Relaxed structures: Co5Ni4Cu3

In Co5Ni4Cu3, a fraction x of the Cu atoms was replaced by Ag. Every composition used one cell of 12 atoms with 3 of these sites, and the atoms and the lattice relaxed.

Co5Ni4Cu3 (Cm), spin-polarized, relaxed in r2SCAN:
{"group": "Cm", "cell": {"a": 9.261, "b": 2.472, "c": 11.785, "beta": 104.98}, "sites": [["Co", "2a", 0.1964, 0, 0.0669], ["Co", "2a", 0.3096, 0.5, 0.4332], ["Co", "2a", 0.362, 0.5, 0.7343], ["Co", "2a", 0.4676, 0, 0.0946], ["Co", "2a", 0.469, 0, 0.5979], ["Cu", "2a", 0.0309, 0.5, 0.4025], ["Cu", "2a", 0.1393, 0, 0.7664], ["Cu", "2a", 0.1401, 0, 0.262], ["Ni", "2a", 0.0242, 0.5, 0.9047], ["Ni", "2a", 0.195, 0, 0.5719], ["Ni", "2a", 0.3056, 0.5, 0.9321], ["Ni", "2a", 0.3604, 0.5, 0.2336]]}

Co5Ni4Cu2Ag (Cm), spin-polarized, relaxed in r2SCAN:
{"group": "Cm", "cell": {"a": 9.39, "b": 2.531, "c": 11.928, "beta": 105.66}, "sites": [["Ag", "2a", 0.1477, 0, 0.7705], ["Co", "2a", 0.1903, 0, 0.0697], ["Co", "2a", 0.312, 0.5, 0.4304], ["Co", "2a", 0.3679, 0.5, 0.7243], ["Co", "2a", 0.4665, 0, 0.5871], ["Co", "2a", 0.4684, 0, 0.1028], ["Cu", "2a", 0.0297, 0.5, 0.397], ["Cu", "2a", 0.1416, 0, 0.2645], ["Ni", "2a", 0.0144, 0.5, 0.9095], ["Ni", "2a", 0.1948, 0, 0.563], ["Ni", "2a", 0.3099, 0.5, 0.9485], ["Ni", "2a", 0.3567, 0.5, 0.2328]]}

Co5Ni4CuAg2 (Cm), spin-polarized, relaxed in r2SCAN:
{"group": "Cm", "cell": {"a": 9.52, "b": 2.581, "c": 12.093, "beta": 106.0}, "sites": [["Ag", "2a", 0.1457, 0, 0.7713], ["Ag", "2a", 0.1494, 0, 0.2686], ["Co", "2a", 0.1936, 0, 0.0607], ["Co", "2a", 0.3146, 0.5, 0.4476], ["Co", "2a", 0.3638, 0.5, 0.7252], ["Co", "2a", 0.4657, 0, 0.5952], ["Co", "2a", 0.4683, 0, 0.0919], ["Cu", "2a", 0.0181, 0.5, 0.4025], ["Ni", "2a", 0.0141, 0.5, 0.9049], ["Ni", "2a", 0.1887, 0, 0.5664], ["Ni", "2a", 0.3123, 0.5, 0.9425], ["Ni", "2a", 0.3656, 0.5, 0.2233]]}

Co5Ni4Ag3 (Cm), spin-polarized, relaxed in r2SCAN (doubtful: it relaxed to a cell whose proportions differ from the given one's by over 8%):
{"group": "Cm", "cell": {"a": 9.179, "b": 2.833, "c": 12.287, "beta": 109.33}, "sites": [["Ag", "2a", 0.1639, 0, 0.7945], ["Ag", "2a", 0.1785, 0, 0.2809], ["Ag", "2a", 0.4951, 0, 0.3829], ["Co", "2a", 0.007, 0.5, 0.1028], ["Co", "2a", 0.1665, 0, 0.0315], ["Co", "2a", 0.3172, 0.5, 0.4799], ["Co", "2a", 0.3518, 0.5, 0.7152], ["Co", "2a", 0.4792, 0, 0.617], ["Ni", "2a", 0.1692, 0, 0.5693], ["Ni", "2a", 0.3385, 0.5, 0.9666], ["Ni", "2a", 0.3455, 0.5, 0.1771], ["Ni", "2a", 0.4876, 0, 0.8823]]}
